Relaxed structures: ScPt

The outermost plane of Pt on both faces of a (110) film of ScPt was replaced by Ni, Pd or Ir. The film has 12 atoms in its cell. They relaxed, at the in-plane lattice that an earlier step gave it.

A (110) film of ScPt, about 14 Å thick, relaxed in PBEsol:
12
Lattice="3.2612 0 0 0 4.612 0 0 0 24.5303" pbc="T T F"
Sc 0 2.306 6.46
Pt 1.631 0 6.728
Pt 1.631 2.306 8.744
Sc 0 0 8.831
Sc 0 2.306 11.09
Pt 1.631 0 11.167
Sc 0 0 13.441
Pt 1.631 2.306 13.363
Sc 0 2.306 15.699
Pt 1.631 0 15.786
Pt 1.631 2.306 17.802
Sc 0 0 18.07

A (110) film of ScPt, about 14 Å thick, relaxed in r2SCAN:
12
Lattice="3.2612 0 0 0 4.612 0 0 0 24.5303" pbc="T T F"
Sc 0 2.306 6.379
Pt 1.631 0 6.645
Pt 1.631 2.306 8.699
Sc 0 0 8.779
Pt 1.631 0 11.143
Sc 0 2.306 11.077
Pt 1.631 2.306 13.387
Sc 0 0 13.453
Pt 1.631 0 15.831
Sc 0 2.306 15.751
Pt 1.631 2.306 17.885
Sc 0 0 18.151

A (110) film of ScPt, about 14 Å thick, with Ni for the outermost Pt, relaxed in PBEsol:
12
Lattice="3.2612 0 0 0 4.612 0 0 0 24.6105" pbc="T T F"
Sc 0 2.306 6.596
Ni 1.631 0 6.932
Pt 1.631 2.306 8.766
Sc 0 0 8.87
Sc 0 2.306 11.129
Pt 1.631 0 11.225
Pt 1.631 2.306 13.385
Sc 0 0 13.481
Sc 0 2.306 15.74
Pt 1.631 0 15.844
Ni 1.631 2.306 17.679
Sc 0 0 18.014

A (110) film of ScPt, about 14 Å thick, with Ni for the outermost Pt, relaxed in r2SCAN:
12
Lattice="3.2612 0 0 0 4.612 0 0 0 24.6105" pbc="T T F"
Sc 0 2.306 6.512
Ni 1.631 0 6.848
Pt 1.631 2.306 8.715
Sc 0 0 8.819
Sc 0 2.306 11.114
Pt 1.631 0 11.207
Pt 1.631 2.306 13.404
Sc 0 0 13.496
Sc 0 2.306 15.791
Pt 1.631 0 15.896
Ni 1.631 2.306 17.762
Sc 0 0 18.099

A (110) film of ScPt, about 14 Å thick, with Pd for the outermost Pt, relaxed in PBEsol:
12
Lattice="3.2612 0 0 0 4.612 0 0 0 24.6105" pbc="T T F"
Sc 0 2.306 6.518
Pd 1.631 0 6.753
Pt 1.631 2.306 8.737
Sc 0 0 8.887
Sc 0 2.306 11.122
Pt 1.631 0 11.221
Pt 1.631 2.306 13.389
Sc 0 0 13.489
Sc 0 2.306 15.723
Pt 1.631 0 15.873
Pd 1.631 2.306 17.858
Sc 0 0 18.093

A (110) film of ScPt, about 14 Å thick, with Pd for the outermost Pt, relaxed in r2SCAN:
12
Lattice="3.2612 0 0 0 4.612 0 0 0 24.6105" pbc="T T F"
Sc 0 2.306 6.435
Pd 1.631 0 6.668
Pt 1.631 2.306 8.683
Sc 0 0 8.839
Sc 0 2.306 11.107
Pt 1.631 0 11.202
Pt 1.631 2.306 13.408
Sc 0 0 13.503
Sc 0 2.306 15.771
Pt 1.631 0 15.927
Pd 1.631 2.306 17.942
Sc 0 0 18.176

A (110) film of ScPt, about 14 Å thick, with Ir for the outermost Pt, relaxed in PBEsol:
12
Lattice="3.2612 0 0 0 4.612 0 0 0 24.6105" pbc="T T F"
Sc 0 2.306 6.537
Ir 1.631 0 6.825
Sc 0 0 8.851
Pt 1.631 2.306 8.864
Sc 0 2.306 11.134
Pt 1.631 0 11.229
Pt 1.631 2.306 13.382
Sc 0 0 13.476
Pt 1.631 0 15.746
Sc 0 2.306 15.76
Ir 1.631 2.306 17.786
Sc 0 0 18.073

A (110) film of ScPt, about 14 Å thick, with Ir for the outermost Pt, relaxed in r2SCAN:
12
Lattice="3.2612 0 0 0 4.612 0 0 0 24.6105" pbc="T T F"
Sc 0 2.306 6.45
Ir 1.631 0 6.745
Sc 0 0 8.798
Pt 1.631 2.306 8.822
Sc 0 2.306 11.12
Pt 1.631 0 11.213
Pt 1.631 2.306 13.398
Sc 0 0 13.491
Pt 1.631 0 15.789
Sc 0 2.306 15.813
Ir 1.631 2.306 17.866
Sc 0 0 18.16
